Relaxed structures: CdIn2O4

In CdIn2O4, one In atom in 8 was replaced by Al, Si or Zr. All runs used one cell of 28 atoms, in which the atoms and the lattice relaxed.

CdIn2O4 (I41/amd), relaxed in PBE (VASP):
{"group": "I4_1/amd", "origin": 2, "cell": {"a": 6.599, "c": 9.33}, "sites": [["Cd", "4a", 0, 0.25, 0.875], ["In", "8d", 0, 0, 0.5], ["O", "16h", 0, 0.0264, 0.2632]]}

Al substituting for In in CdIn2O4 (I41/amd), 1 in 8, relaxed in PBE (VASP):
{"group": "P2/m", "cell": {"a": 6.494, "b": 6.555, "c": 9.213, "beta": 90.75}, "sites": [["Al", "1a", 0, 0, 0], ["Cd", "2m", 0.2462, 0, 0.631], ["Cd", "2n", 0.2506, 0.5, 0.8834], ["In", "1d", 0.5, 0, 0], ["In", "1f", 0, 0.5, 0.5], ["In", "1h", 0.5, 0.5, 0.5], ["In", "4o", 0.2414, 0.2484, 0.2447], ["O", "2m", 0.0142, 0, 0.2135], ["O", "2m", 0.4686, 0, 0.2356], ["O", "2n", 0.0215, 0.5, 0.2625], ["O", "2n", 0.4698, 0.5, 0.2565], ["O", "4o", 0.2264, 0.2074, 0.0069], ["O", "4o", 0.249, 0.2727, 0.4853]]}

Si substituting for In in CdIn2O4 (I41/amd), 1 in 8, relaxed in PBE (VASP):
{"group": "P2/m", "cell": {"a": 6.486, "b": 6.57, "c": 9.214, "beta": 90.98}, "sites": [["Cd", "2m", 0.2475, 0, 0.6312], ["Cd", "2n", 0.2493, 0.5, 0.8842], ["In", "1d", 0.5, 0, 0], ["In", "1f", 0, 0.5, 0.5], ["In", "1h", 0.5, 0.5, 0.5], ["In", "4o", 0.24, 0.249, 0.2446], ["O", "2m", 0.0092, 0, 0.2011], ["O", "2m", 0.4662, 0, 0.2325], ["O", "2n", 0.0214, 0.5, 0.2616], ["O", "2n", 0.4683, 0.5, 0.2516], ["O", "4o", 0.2104, 0.1968, 0.0049], ["O", "4o", 0.2486, 0.2716, 0.4845], ["Si", "1a", 0, 0, 0]]}

Zr substituting for In in CdIn2O4 (I41/amd), 1 in 8, relaxed in PBE (VASP):
{"group": "P2/m", "cell": {"a": 6.619, "b": 6.618, "c": 9.375, "beta": 90.01}, "sites": [["Cd", "2m", 0.246, 0, 0.8755], ["Cd", "2n", 0.2514, 0.5, 0.6279], ["In", "1b", 0, 0.5, 0], ["In", "1c", 0, 0, 0.5], ["In", "1e", 0.5, 0.5, 0], ["In", "4o", 0.2499, 0.2512, 0.2484], ["O", "2m", 0.0313, 0, 0.2681], ["O", "2m", 0.4806, 0, 0.273], ["O", "2n", 0.027, 0.5, 0.2394], ["O", "2n", 0.4709, 0.5, 0.2377], ["O", "4o", 0.2501, 0.2759, 0.0134], ["O", "4o", 0.2615, 0.2181, 0.4905], ["Zr", "1g", 0.5, 0, 0.5]]}
